Relaxed structures: RuBiFe2O6

In RuBiFe2O6 at 3 GPa, every Ru atom was replaced by Al or Sc. Each began in the structure of RuBiFe2O6, and the atoms and the lattice relaxed at 3 GPa within its symmetry.

AlBiFe2O6 (R3), at 3 GPa, spin-polarized, relaxed in PBE (Quantum ESPRESSO):
{"group": "R3", "cell": {"a": 5.233, "c": 13.993}, "sites": [["Al", "3a", 0, 0, 0.4815], ["Bi", "3a", 0, 0, 0.005], ["Fe", "3a", 0, 0, 0.272], ["Fe", "3a", 0, 0, 0.7863], ["O", "9b", 0.0061, 0.6707, 0.545], ["O", "9b", 0.028, 0.4269, 0.0554]]}

ScBiFe2O6 (R3), at 3 GPa, spin-polarized, relaxed in PBE (Quantum ESPRESSO):
{"group": "R3", "cell": {"a": 5.387, "c": 13.906}, "sites": [["Bi", "3a", 0, 0, 0.9952], ["Fe", "3a", 0, 0, 0.2189], ["Fe", "3a", 0, 0, 0.7234], ["O", "9b", 0.0422, 0.6949, 0.7859], ["O", "9b", 0.0944, 0.3532, 0.2835], ["Sc", "3a", 0, 0, 0.5082]]}
